Relaxed structures: Fe4Co

Films of Fe4Co with (010) faces were cut to different thicknesses. Each has the bulk's composition, and bare surfaces. Indices refer to the conventional cell of the ordered crystal (Fmmm). On the cubic axes of the simpler crystal in which Fe and Co aren't told apart, (010) is of the type {110}. The in-plane lattice was held at the bulk's, and all atoms relaxed.

Fe4Co (Fmmm), spin-polarized, relaxed in PBEsol:
{"group": "Fmmm", "cell": {"a": 2.788, "b": 3.955, "c": 19.802}, "sites": [["Co", "4a", 0, 0, 0], ["Fe", "8i", 0, 0, 0.1999], ["Fe", "8i", 0, 0, 0.4004]]}

The (010) surface of Fe4Co (Fmmm), 4.0 Å film, spin-polarized, relaxed in PBEsol:
10
Lattice="9.9986 0 0 -0.3888 2.7612 0 0 0 14.9777" pbc="T T F"
Fe 1.942 0.274 6.512
Fe 5.889 0.829 6.535
Fe 3.721 1.932 6.535
Fe 7.667 2.488 6.512
Co -0.194 1.381 6.578
Co 0 0 8.4
Fe 3.916 0.551 8.443
Fe 5.694 2.21 8.443
Fe 7.862 1.107 8.466
Fe 1.748 1.654 8.466

The (010) surface of Fe4Co (Fmmm), 4.0 Å film, spin-polarized, relaxed in r2SCAN:
10
Lattice="10.1399 -0.0127 0 -0.3978 2.825 0 0 0 14.9777" pbc="T T F"
Fe 1.941 0.273 6.482
Fe 5.979 0.842 6.53
Fe 3.763 1.97 6.53
Fe 7.801 2.539 6.482
Co -0.199 1.413 6.569
Co 0 0 8.409
Fe 3.962 0.558 8.448
Fe 5.78 2.254 8.448
Fe 7.999 1.126 8.495
Fe 1.743 1.686 8.495

The (010) surface of Fe4Co (Fmmm), 5.9 Å film, spin-polarized, relaxed in PBEsol:
15
Lattice="9.9986 0 0 -0.3888 2.7612 0 0 0 16.9555" pbc="T T F"
Fe 1.936 0.273 6.481
Fe 5.886 0.829 6.494
Fe 3.724 1.932 6.494
Fe 7.673 2.488 6.481
Co -0.194 1.381 6.584
Co 0 0 8.478
Fe 3.921 0.552 8.478
Fe 7.85 1.105 8.478
Fe 1.76 1.656 8.478
Fe 5.689 2.209 8.478
Co -0.194 1.381 10.372
Fe 1.936 0.273 10.475
Fe 5.886 0.829 10.461
Fe 3.724 1.932 10.461
Fe 7.673 2.488 10.475

The (010) surface of Fe4Co (Fmmm), 5.9 Å film, spin-polarized, relaxed in r2SCAN:
15
Lattice="10.1399 -0.0127 0 -0.3978 2.825 0 0 0 16.9555" pbc="T T F"
Fe 1.937 0.273 6.444
Fe 7.805 2.54 6.444
Fe 5.975 0.841 6.473
Fe 3.767 1.971 6.473
Co -0.199 1.413 6.572
Co 0 0 8.478
Fe 3.971 0.559 8.478
Fe 7.971 1.122 8.478
Fe 1.771 1.69 8.478
Fe 5.771 2.253 8.478
Co -0.199 1.413 10.383
Fe 1.937 0.273 10.511
Fe 5.975 0.841 10.482
Fe 3.767 1.971 10.482
Fe 7.805 2.54 10.511

The (010) surface of Fe4Co (Fmmm), 7.9 Å film, spin-polarized, relaxed in PBEsol:
20
Lattice="9.9986 0 0 -0.3888 2.7612 0 0 0 18.9332" pbc="T T F"
Fe 1.946 0.274 6.475
Fe 5.883 0.828 6.52
Fe 3.727 1.933 6.52
Fe 7.664 2.487 6.475
Co -0.194 1.381 6.592
Co 0 0 8.468
Fe 3.916 0.551 8.469
Fe 7.854 1.106 8.468
Fe 1.756 1.655 8.468
Fe 5.694 2.21 8.469
Fe 1.95 0.275 10.465
Fe 5.888 0.829 10.465
Co -0.194 1.381 10.466
Fe 3.722 1.932 10.465
Fe 7.659 2.487 10.465
Co 0 0 12.341
Fe 3.922 0.552 12.413
Fe 5.688 2.209 12.413
Fe 7.858 1.107 12.458
Fe 1.752 1.655 12.458
